Relaxed structures: ZnTe

In ZnTe, one Zn atom in 16 was replaced by Cr, Mo or Ir. All runs used one cell of 32 atoms, in which the atoms and the lattice relaxed.

Cr substituting for Zn in ZnTe (F-43m), 1 in 16, spin-polarized, relaxed in r2SCAN (our DFT code):
{"group": "I-43m", "cell": {"a": 12.249}, "sites": [["Cr", "2a", 0, 0, 0], ["Te", "8c", 0.1274, 0.1274, 0.8726], ["Te", "24g", 0.1244, 0.1244, 0.3745], ["Zn", "6b", 0, 0, 0.5], ["Zn", "24g", 0.0006, 0.2509, 0.7491]]}

Cr substituting for Zn in ZnTe (F-43m), 1 in 16, spin-polarized, relaxed in PBEsol (our DFT code):
{"group": "I-43m", "cell": {"a": 12.144}, "sites": [["Cr", "2a", 0, 0, 0], ["Te", "8c", 0.1261, 0.1261, 0.8739], ["Te", "24g", 0.1245, 0.1245, 0.3745], ["Zn", "6b", 0, 0, 0.5], ["Zn", "24g", 0.0007, 0.2507, 0.7493]]}

Cr substituting for Zn in ZnTe (F-43m), 1 in 16, spin-polarized, relaxed in r2SCAN+rVV10 (our DFT code):
{"group": "I-43m", "cell": {"a": 12.181}, "sites": [["Cr", "2a", 0, 0, 0], ["Te", "8c", 0.1274, 0.1274, 0.8726], ["Te", "24g", 0.1243, 0.1243, 0.3745], ["Zn", "6b", 0, 0, 0.5], ["Zn", "24g", 0.0006, 0.251, 0.749]]}

Mo substituting for Zn in ZnTe (F-43m), 1 in 16, relaxed in r2SCAN (our DFT code):
{"group": "I-43m", "cell": {"a": 12.24}, "sites": [["Mo", "2a", 0, 0, 0], ["Te", "8c", 0.1249, 0.1249, 0.8751], ["Te", "24g", 0.1249, 0.1249, 0.375], ["Zn", "6b", 0, 0, 0.5], ["Zn", "24g", 0.0001, 0.2507, 0.2507]]}

Mo substituting for Zn in ZnTe (F-43m), 1 in 16, relaxed in PBEsol (our DFT code):
{"group": "I-43m", "cell": {"a": 12.138}, "sites": [["Mo", "2a", 0, 0, 0], ["Te", "8c", 0.1241, 0.1241, 0.8759], ["Te", "24g", 0.1249, 0.1249, 0.3751], ["Zn", "6b", 0, 0, 0.5], ["Zn", "24g", 0.0002, 0.2506, 0.2506]]}

Mo substituting for Zn in ZnTe (F-43m), 1 in 16, relaxed in r2SCAN+rVV10 (our DFT code):
{"group": "I-43m", "cell": {"a": 12.173}, "sites": [["Mo", "2a", 0, 0, 0], ["Te", "8c", 0.1251, 0.1251, 0.8749], ["Te", "24g", 0.1248, 0.1248, 0.3749], ["Zn", "6b", 0, 0, 0.5], ["Zn", "24g", 0.0001, 0.2508, 0.2508]]}

Mo substituting for Zn in ZnTe (F-43m), 1 in 16, relaxed in HISS (our DFT code):
{"group": "I-43m", "cell": {"a": 12.236}, "sites": [["Mo", "2a", 0, 0, 0], ["Te", "8c", 0.1265, 0.1265, 0.8735], ["Te", "24g", 0.1247, 0.1247, 0.3749], ["Zn", "6b", 0, 0, 0.5], ["Zn", "24g", 0, 0.251, 0.749]]}

Ir substituting for Zn in ZnTe (F-43m), 1 in 16, spin-polarized, relaxed in PBEsol (VASP) (doubtful: two programs disagree under PBEsol):
{"group": "I-43m", "cell": {"a": 12.118}, "sites": [["Ir", "2a", 0, 0, 0], ["Te", "8c", 0.1222, 0.1222, 0.8778], ["Te", "24g", 0.1249, 0.1249, 0.3743], ["Zn", "6b", 0, 0, 0.5], ["Zn", "24g", 0.0009, 0.2494, 0.7506]]}

Ir substituting for Zn in ZnTe (F-43m), 1 in 16, spin-polarized, relaxed in r2SCAN+rVV10 (our DFT code):
{"group": "I-43m", "cell": {"a": 12.152}, "sites": [["Ir", "2a", 0, 0, 0], ["Te", "8c", 0.1241, 0.1241, 0.8759], ["Te", "24g", 0.125, 0.125, 0.3747], ["Zn", "6b", 0, 0, 0.5], ["Zn", "24g", 0.0001, 0.2499, 0.7501]]}

Ir substituting for Zn in ZnTe (F-43m), 1 in 16, spin-polarized, relaxed in HISS (our DFT code):
{"group": "I-43m", "cell": {"a": 12.215}, "sites": [["Ir", "2a", 0, 0, 0], ["Te", "8c", 0.1248, 0.1248, 0.8752], ["Te", "24g", 0.125, 0.125, 0.3749], ["Zn", "6b", 0, 0, 0.5], ["Zn", "24g", 0.0001, 0.2501, 0.2501]]}
